Ba3CoO4F (I4/mcm)

The starting structure is that of Sr3AlO4F (I4/mcm), with Al replaced by Co, and Sr replaced by Ba.

Method
VASP relaxed the atoms and the lattice in PBE+U, with PBE PAW potentials (O, F, Co, Ba_sv_GW), a 520 eV cutoff, Gaussian smearing of 0.05 eV, U = 3.32 eV on Co d and 4×4×4 k-points along the computed cell's own vectors. r2SCAN was run once at that geometry, with no U, from the same starting spins. The spins are collinear and spin–orbit coupling is left out, so no moment has an orbital part. An atom's moment is the part within a sphere round it, so the atoms' moments needn't add up to the cell's. In a test, such moments on V to Ni lay typically 0.2 to 0.4 μB from measured ordered moments. In a test, a search of spin orders like the one below ended with antiparallel spins for three in four known antiferromagnets, and with parallel ones for seven in eight ferromagnets.

Computing times, on virtual CPUs of a shared server
Method | k-points | Work | Runs | Total CPU time
PBE+U (VASP) | 4×4×4 | 1 cell of 18 atoms, relaxed | 10 | 6.7 h
r2SCAN (VASP) | 4×4×4 | 1 cell of 18 atoms, fixed geometry | 1 | 1.9 h
A total includes any relaxation, mostly from another method's geometry, and further runs for band edges, spin states, other properties or references, whose cells and meshes can differ.

The PBE+U formation energy is against the pure elements, each relaxed by the same method but with no U on Co. It includes the fitted corrections of Wang et al. (2021) that the Materials Project uses: −0.687 eV for each O, −0.462 eV for each F and −1.638 eV for each Co. In a test on known compounds, such values lay typically 0.05 eV per atom from measured enthalpies, and over 0.18 in one case of ten. It doesn't show whether the crystal is stable against other compounds.

Structure
The crystal is tetragonal (I4/mcm). Its 18-atom cell in JSON:
{"lattice_angstrom": [[-3.628, 3.628, 5.9286], [3.628, -3.628, 5.9286], [3.628, 3.628, -5.9286]], "species": ["O", "O", "O", "O", "O", "O", "O", "O", "F", "F", "Co", "Co", "Ba", "Ba", "Ba", "Ba", "Ba", "Ba"], "fractional": [[0.5069, 0.0069, 0.2199], [0.2129, 0.7129, 0.2199], [0.4931, 0.9931, 0.7801], [0.9931, 0.2129, 0.5], [0.7129, 0.4931, 0.5], [0.0069, 0.7871, 0.5], [0.2871, 0.5069, 0.5], [0.7871, 0.2871, 0.7801], [0.5, 0.5, 0.0], [0.0, 0.0, 0.0], [0.75, 0.25, 0.5], [0.25, 0.75, 0.5], [0.8323, 0.3323, 0.1645], [0.3323, 0.1677, 0.5], [0.6677, 0.8323, 0.5], [0.1677, 0.6677, 0.8355], [0.25, 0.25, 0.0], [0.75, 0.75, 0.0]]}

Spin moments in μB, in the same order of atoms:
PBE+U: 0.20 −0.20 −0.20 0.20 0.20 −0.20 −0.20 0.20 0.00 0.00 2.94 −2.94 0.00 0.00 0.00 0.00 0.00 0.00
r2SCAN: 0.22 −0.22 −0.22 0.22 0.22 −0.22 −0.22 0.22 0.00 0.00 2.88 −2.88 0.00 0.00 0.00 0.00 0.00 0.00

Results
Property | Method and value
Net spin moment of the 18-atom cell | PBE+U gives 0.00 μB, r2SCAN gives 0.00 μB
Formation energy | PBE+U gives −2.776 eV/atom
Volume | PBE+U gives 17.34 Å³ per atom

In PBE+U the state given has antiparallel spins that cancel, and a gap at the computed k-points. Its spins started with sizes of 4 μB on Co. The crystal was first relaxed from a start with parallel spins, and one other pattern of signs was then tried at that geometry. That lay 3 meV per atom of Co below the first state, so it was relaxed in its turn and is the one given. The first had parallel spins, with a net moment of 8.00 μB for this cell. So small a difference leaves the true order open. The relaxation kept the symmetry of the atoms and their starting spins. Any distortions of under 0.02 Å were then averaged out.